Relaxed structures: Cu2ZnGeTe4

A uniaxial stress strained Cu2ZnGeTe4 along [100]. Positive strain is tensile. The atoms and the rest of the lattice relaxed, so that the only stress is the imposed one.

Cu2ZnGeTe4 (I-42m), -1.5% uniaxial strain along [100], relaxed in r2SCAN (our DFT code):
{"group": "I222", "cell": {"a": 5.935, "b": 6.056, "c": 12.055}, "sites": [["Cu", "4j", 0, 0.5, 0.2504], ["Ge", "2c", 0, 0, 0.5], ["Te", "8k", 0.2491, 0.2483, 0.6323], ["Zn", "2a", 0, 0, 0]]}

Cu2ZnGeTe4 (I-42m), -1.5% uniaxial strain along [100], relaxed in PBEsol (our DFT code):
{"group": "I222", "cell": {"a": 5.9, "b": 6.021, "c": 11.928}, "sites": [["Cu", "4j", 0, 0.5, 0.2504], ["Ge", "2c", 0, 0, 0.5], ["Te", "8k", 0.2495, 0.2503, 0.1336], ["Zn", "2a", 0, 0, 0]]}

Cu2ZnGeTe4 (I-42m), -1.5% uniaxial strain along [100], relaxed in HISS (our DFT code):
{"group": "I222", "cell": {"a": 5.918, "b": 6.042, "c": 12.086}, "sites": [["Cu", "4j", 0, 0.5, 0.2506], ["Ge", "2c", 0, 0, 0.5], ["Te", "8k", 0.246, 0.245, 0.6294], ["Zn", "2a", 0, 0, 0]]}

Cu2ZnGeTe4 (I-42m), -1.5% uniaxial strain along [100], relaxed in HSE06 (VASP):
{"group": "I222", "cell": {"a": 5.948, "b": 6.068, "c": 12.113}, "sites": [["Cu", "4j", 0, 0.5, 0.2505], ["Ge", "2c", 0, 0, 0.5], ["Te", "8k", 0.2462, 0.2453, 0.6305], ["Zn", "2a", 0, 0, 0]]}

Cu2ZnGeTe4 (I-42m), -0.75% uniaxial strain along [100], relaxed in r2SCAN (our DFT code):
{"group": "I222", "cell": {"a": 5.981, "b": 6.04, "c": 12.021}, "sites": [["Cu", "4j", 0, 0.5, 0.2502], ["Ge", "2c", 0, 0, 0.5], ["Te", "8k", 0.2488, 0.2484, 0.6324], ["Zn", "2a", 0, 0, 0]]}

Cu2ZnGeTe4 (I-42m), -0.75% uniaxial strain along [100], relaxed in PBEsol (our DFT code):
{"group": "I222", "cell": {"a": 5.945, "b": 6.006, "c": 11.891}, "sites": [["Cu", "4j", 0, 0.5, 0.2502], ["Ge", "2c", 0, 0, 0.5], ["Te", "8k", 0.2497, 0.2502, 0.1337], ["Zn", "2a", 0, 0, 0]]}

Cu2ZnGeTe4 (I-42m), -0.75% uniaxial strain along [100], relaxed in HISS (our DFT code):
{"group": "I222", "cell": {"a": 5.963, "b": 6.025, "c": 12.054}, "sites": [["Cu", "4j", 0, 0.5, 0.2503], ["Ge", "2c", 0, 0, 0.5], ["Te", "8k", 0.2456, 0.2451, 0.6295], ["Zn", "2a", 0, 0, 0]]}

Cu2ZnGeTe4 (I-42m), -0.75% uniaxial strain along [100], relaxed in HSE06 (VASP):
{"group": "I222", "cell": {"a": 5.993, "b": 6.053, "c": 12.082}, "sites": [["Cu", "4j", 0, 0.5, 0.2503], ["Ge", "2c", 0, 0, 0.5], ["Te", "8k", 0.246, 0.2455, 0.6306], ["Zn", "2a", 0, 0, 0]]}

Cu2ZnGeTe4 (I-42m), +0.75% uniaxial strain along [100], relaxed in r2SCAN (our DFT code):
{"group": "I222", "cell": {"a": 6.012, "b": 6.071, "c": 11.951}, "sites": [["Cu", "4j", 0, 0.5, 0.2502], ["Ge", "2c", 0, 0, 0.5], ["Te", "8k", 0.2487, 0.2483, 0.3674], ["Zn", "2a", 0, 0, 0]]}

Cu2ZnGeTe4 (I-42m), +0.75% uniaxial strain along [100], relaxed in PBEsol (our DFT code):
{"group": "I222", "cell": {"a": 5.975, "b": 6.035, "c": 11.82}, "sites": [["Cu", "4j", 0, 0.5, 0.2502], ["Ge", "2c", 0, 0, 0.5], ["Te", "8k", 0.2499, 0.2504, 0.8661], ["Zn", "2a", 0, 0, 0]]}

Cu2ZnGeTe4 (I-42m), +0.75% uniaxial strain along [100], relaxed in HISS (our DFT code):
{"group": "I222", "cell": {"a": 5.992, "b": 6.054, "c": 11.993}, "sites": [["Cu", "4j", 0, 0.5, 0.2503], ["Ge", "2c", 0, 0, 0.5], ["Te", "8k", 0.2453, 0.2449, 0.3703], ["Zn", "2a", 0, 0, 0]]}

Cu2ZnGeTe4 (I-42m), +0.75% uniaxial strain along [100], relaxed in HSE06 (VASP):
{"group": "I222", "cell": {"a": 6.023, "b": 6.083, "c": 12.014}, "sites": [["Cu", "4j", 0, 0.5, 0.2503], ["Ge", "2c", 0, 0, 0.5], ["Te", "8k", 0.2457, 0.2452, 0.3692], ["Zn", "2a", 0, 0, 0]]}

Cu2ZnGeTe4 (I-42m), +1.5% uniaxial strain along [100], relaxed in r2SCAN (our DFT code):
{"group": "I222", "cell": {"a": 5.998, "b": 6.116, "c": 11.915}, "sites": [["Cu", "4j", 0, 0.5, 0.2505], ["Ge", "2c", 0, 0, 0.5], ["Te", "8k", 0.2488, 0.248, 0.3673], ["Zn", "2a", 0, 0, 0]]}

Cu2ZnGeTe4 (I-42m), +1.5% uniaxial strain along [100], relaxed in PBEsol (our DFT code):
{"group": "I222", "cell": {"a": 5.961, "b": 6.08, "c": 11.786}, "sites": [["Cu", "4j", 0, 0.5, 0.2505], ["Ge", "2c", 0, 0, 0.5], ["Te", "8k", 0.2497, 0.2507, 0.866], ["Zn", "2a", 0, 0, 0]]}

Cu2ZnGeTe4 (I-42m), +1.5% uniaxial strain along [100], relaxed in SG4 (VASP):
{"group": "I222", "cell": {"a": 5.955, "b": 6.075, "c": 11.764}, "sites": [["Cu", "4j", 0, 0.5, 0.2507], ["Ge", "2c", 0, 0, 0.5], ["Te", "8k", 0.2499, 0.2488, 0.3661], ["Zn", "2a", 0, 0, 0]]}

Cu2ZnGeTe4 (I-42m), +1.5% uniaxial strain along [100], relaxed in HISS (our DFT code):
{"group": "I222", "cell": {"a": 5.976, "b": 6.099, "c": 11.963}, "sites": [["Cu", "4j", 0, 0.5, 0.2505], ["Ge", "2c", 0, 0, 0.5], ["Te", "8k", 0.2455, 0.2445, 0.3702], ["Zn", "2a", 0, 0, 0]]}

Cu2ZnGeTe4 (I-42m), +1.5% uniaxial strain along [100], relaxed in HSE06 (VASP):
{"group": "I222", "cell": {"a": 6.009, "b": 6.129, "c": 11.977}, "sites": [["Cu", "4j", 0, 0.5, 0.2506], ["Ge", "2c", 0, 0, 0.5], ["Te", "8k", 0.2457, 0.2447, 0.3692], ["Zn", "2a", 0, 0, 0]]}

Cu2ZnGeTe4 (I-42m), +1.5% uniaxial strain along [100], relaxed in WC (SIESTA):
{"group": "I222", "cell": {"a": 5.986, "b": 6.107, "c": 11.84}, "sites": [["Cu", "4j", 0, 0.5, 0.2508], ["Ge", "2c", 0, 0, 0.5], ["Te", "8k", 0.2476, 0.249, 0.8657], ["Zn", "2a", 0, 0, 0]]}

Cu2ZnGeTe4 (I-42m), +1.5% uniaxial strain along [100], other dimensions held, relaxed in r2SCAN (our DFT code):
{"group": "I222", "cell": {"a": 6.026, "b": 6.116, "c": 11.987}, "sites": [["Cu", "4j", 0, 0.5, 0.2503], ["Ge", "2c", 0, 0, 0.5], ["Te", "8k", 0.2486, 0.248, 0.3674], ["Zn", "2a", 0, 0, 0]]}

Cu2ZnGeTe4 (I-42m), +1.5% uniaxial strain along [100], other dimensions held, relaxed in PBEsol (our DFT code):
{"group": "I222", "cell": {"a": 5.99, "b": 6.08, "c": 11.855}, "sites": [["Cu", "4j", 0, 0.5, 0.2504], ["Ge", "2c", 0, 0, 0.5], ["Te", "8k", 0.25, 0.2507, 0.866], ["Zn", "2a", 0, 0, 0]]}

Cu2ZnGeTe4 (I-42m), +1.5% uniaxial strain along [100], other dimensions held, relaxed in HISS (our DFT code):
{"group": "I222", "cell": {"a": 6.009, "b": 6.099, "c": 12.022}, "sites": [["Cu", "4j", 0, 0.5, 0.2504], ["Ge", "2c", 0, 0, 0.5], ["Te", "8k", 0.2451, 0.2444, 0.3704], ["Zn", "2a", 0, 0, 0]]}

Cu2ZnGeTe4 (I-42m), +1.5% uniaxial strain along [100], other dimensions held, relaxed in HSE06 (VASP):
{"group": "I222", "cell": {"a": 6.038, "b": 6.129, "c": 12.051}, "sites": [["Cu", "4j", 0, 0.5, 0.2504], ["Ge", "2c", 0, 0, 0.5], ["Te", "8k", 0.2454, 0.2446, 0.3693], ["Zn", "2a", 0, 0, 0]]}
